Crystal record: RbNiPF6 (P3)

This crystal was built from RbNiSbF6 (P3) by replacing Sb by P.

HSE06: hybrid DFT (our DFT code), gave the structure
r2SCAN: meta-GGA DFT (our DFT code), relaxed for itself

Computing times, on virtual CPUs of a shared Intel Xeon server
Method | k-points | One run
HSE06 (our DFT code) | 3×3×3 | 6 min on 1 CPU
r2SCAN (our DFT code) | 5×5×5 | 3.6 min on 1 CPU
r2SCAN+rVV10 (our DFT code) | 5×5×5 | 2 min on 1 CPU
PBEsol0 (our DFT code) | 4×4×4 | 6 min on 2 CPUs
One run is the wall time to compute the 9-atom cell from scratch, at fixed geometry with those k-points, plus any analysis of its bands, orbitals and charges, which differs between methods. Semilocal runs correct the energies, forces and stresses of HSE06 (our DFT code) and PBEsol0 (our DFT code) for a coarse k-mesh, and a single run's time leaves them out.

The cell's proportions changed by 58% as it relaxed. The formation energy's elemental references include orthorhombic P. The HSE06 k-mesh is coarse, which can put its gap about 0.1 eV off. Bulk RbNiPF6 was computed with parallel spins. At its relaxed geometry under PBEsol, the lower of two antiparallel starts ends within 15 meV per magnetic atom, so the true order is left open.

The crystal is trigonal (P3). Its primitive cell in JSON:
{"lattice_angstrom": [[6.7239, 0.0, 0.0], [-3.3619, 5.823, 0.0], [0.0, 0.0, 4.2257]], "species": ["F", "F", "F", "F", "F", "F", "Ni", "Rb", "P"], "fractional": [[0.1128, 0.3679, 0.6239], [0.6321, 0.7449, 0.6239], [0.2551, 0.8872, 0.6239], [0.4689, 0.3398, 0.2326], [0.6602, 0.1291, 0.2326], [0.8709, 0.5311, 0.2326], [0.3333, 0.6667, 0.5499], [0.0, 0.0, 0.0556], [0.6667, 0.3333, 0.4278]]}

At 0 K, HSE06 finds no imaginary vibration at the zone centre, though the machine-learned potential CHGNet 0.3.0 finds a vibration that is very soft or unstable.

Method | Band gap (eV) | Formation energy (eV/atom) | Spin moment per atom (μB) | Volume per atom (Å³)
HSE06 | 5.42 | −2.411 | 0.22 | 18.38
r2SCAN | 2.60 | −2.360 | 0.22 | 16.62

Local-orbital LDA in the program CP2K disagrees on the band gap, giving 0.57 eV. PBEsol in our DFT code disagrees on the band gap, giving 0.80 eV. The Bethe-Salpeter method HSE06+BSE in the program VASP has no result, as its attraction between an electron and a hole came out nearly as large as the gap, or larger. PBEsol+DMFT in the program w2dynamics has no result, as its self-consistent loop didn't settle.